Relaxed structures: K4CdP2

A uniaxial stress strained K4CdP2 along [11-20]. Positive strain is tensile. Indices refer to the conventional cell of the ordered crystal (R-3m). The atoms and the rest of the lattice relaxed, so that the only stress is the imposed one.

K4CdP2 (R-3m), -1.6% uniaxial strain along [11-20], relaxed in r2SCAN:
{"group": "C2/m", "cell": {"a": 9.897, "b": 5.593, "c": 9.653, "beta": 110.36}, "sites": [["Cd", "2d", 0, 0.5, 0.5], ["K", "4i", 0.109, 0, 0.3225], ["K", "4i", 0.2073, 0.5, 0.1225], ["P", "4i", 0.0877, 0.5, 0.7646]]}

K4CdP2 (R-3m), -1.6% uniaxial strain along [11-20], relaxed in PBEsol:
{"group": "C2/m", "cell": {"a": 9.801, "b": 5.537, "c": 9.568, "beta": 110.4}, "sites": [["Cd", "2d", 0, 0.5, 0.5], ["K", "4i", 0.1089, 0, 0.3224], ["K", "4i", 0.2075, 0.5, 0.1229], ["P", "4i", 0.0881, 0.5, 0.7659]]}

K4CdP2 (R-3m), -0.8% uniaxial strain along [11-20], relaxed in r2SCAN:
{"group": "C2/m", "cell": {"a": 9.87, "b": 5.638, "c": 9.63, "beta": 110.16}, "sites": [["Cd", "2d", 0, 0.5, 0.5], ["K", "4i", 0.108, 0, 0.3219], ["K", "4i", 0.2076, 0.5, 0.1229], ["P", "4i", 0.088, 0.5, 0.7649]]}

K4CdP2 (R-3m), -0.8% uniaxial strain along [11-20], relaxed in PBEsol:
{"group": "C2/m", "cell": {"a": 9.774, "b": 5.582, "c": 9.544, "beta": 110.17}, "sites": [["Cd", "2d", 0, 0.5, 0.5], ["K", "4i", 0.108, 0, 0.3218], ["K", "4i", 0.2077, 0.5, 0.1232], ["P", "4i", 0.0885, 0.5, 0.7662]]}

K4CdP2 (R-3m), +0.8% uniaxial strain along [11-20], relaxed in r2SCAN:
{"group": "C2/m", "cell": {"a": 9.818, "b": 5.729, "c": 9.587, "beta": 109.77}, "sites": [["Cd", "2d", 0, 0.5, 0.5], ["K", "4i", 0.1062, 0, 0.3208], ["K", "4i", 0.2079, 0.5, 0.1236], ["P", "4i", 0.0887, 0.5, 0.7654]]}

K4CdP2 (R-3m), +0.8% uniaxial strain along [11-20], relaxed in PBEsol:
{"group": "C2/m", "cell": {"a": 9.722, "b": 5.672, "c": 9.498, "beta": 109.74}, "sites": [["Cd", "2d", 0, 0.5, 0.5], ["K", "4i", 0.1063, 0, 0.3207], ["K", "4i", 0.208, 0.5, 0.1239], ["P", "4i", 0.0892, 0.5, 0.7667]]}

K4CdP2 (R-3m), +1.6% uniaxial strain along [11-20], relaxed in r2SCAN:
{"group": "C2/m", "cell": {"a": 9.794, "b": 5.775, "c": 9.567, "beta": 109.58}, "sites": [["Cd", "2d", 0, 0.5, 0.5], ["K", "4i", 0.1054, 0, 0.3202], ["K", "4i", 0.208, 0.5, 0.1239], ["P", "4i", 0.0891, 0.5, 0.7656]]}

K4CdP2 (R-3m), +1.6% uniaxial strain along [11-20], relaxed in PBEsol:
{"group": "C2/m", "cell": {"a": 9.698, "b": 5.717, "c": 9.476, "beta": 109.52}, "sites": [["Cd", "2d", 0, 0.5, 0.5], ["K", "4i", 0.1055, 0, 0.3202], ["K", "4i", 0.2081, 0.5, 0.1242], ["P", "4i", 0.0895, 0.5, 0.7669]]}

K4CdP2 (R-3m), +1.6% uniaxial strain along [11-20], other dimensions held, relaxed in r2SCAN:
{"group": "C2/m", "cell": {"a": 9.844, "b": 5.775, "c": 9.609, "beta": 109.97}, "sites": [["Cd", "2d", 0, 0.5, 0.5], ["K", "4i", 0.1061, 0, 0.3202], ["K", "4i", 0.208, 0.5, 0.1237], ["P", "4i", 0.0885, 0.5, 0.7653]]}

K4CdP2 (R-3m), +1.6% uniaxial strain along [11-20], other dimensions held, relaxed in PBEsol:
{"group": "C2/m", "cell": {"a": 9.747, "b": 5.717, "c": 9.521, "beta": 109.95}, "sites": [["Cd", "2d", 0, 0.5, 0.5], ["K", "4i", 0.1062, 0, 0.3201], ["K", "4i", 0.208, 0.5, 0.124], ["P", "4i", 0.0889, 0.5, 0.7666]]}
